Relaxed structures: Mg3Zn2O5

In Mg3Zn2O5, every Zn atom was replaced by Cu, Cd or Sn. Each began in the structure of Mg3Zn2O5, and the atoms and the lattice relaxed within its symmetry.

Mg3Cd2O5 (I4/mmm), relaxed in PBEsol (Quantum ESPRESSO):
{"group": "I4/mmm", "cell": {"a": 3.165, "c": 22.229}, "sites": [["Cd", "4e", 0, 0, 0.1027], ["Mg", "2b", 0, 0, 0.5], ["Mg", "4e", 0, 0, 0.2976], ["O", "2a", 0, 0, 0], ["O", "4e", 0, 0, 0.2057], ["O", "4e", 0, 0, 0.398]]}

Mg3Sn2O5 (I4/mmm), held on the lattice of Mg3Zn2O5, relaxed in PBEsol (Quantum ESPRESSO):
{"group": "I4/mmm", "cell": {"a": 3.0, "c": 21.16}, "sites": [["Mg", "2b", 0, 0, 0.5], ["Mg", "4e", 0, 0, 0.2987], ["O", "2a", 0, 0, 0], ["O", "4e", 0, 0, 0.2105], ["O", "4e", 0, 0, 0.4133], ["Sn", "4e", 0, 0, 0.1052]]}
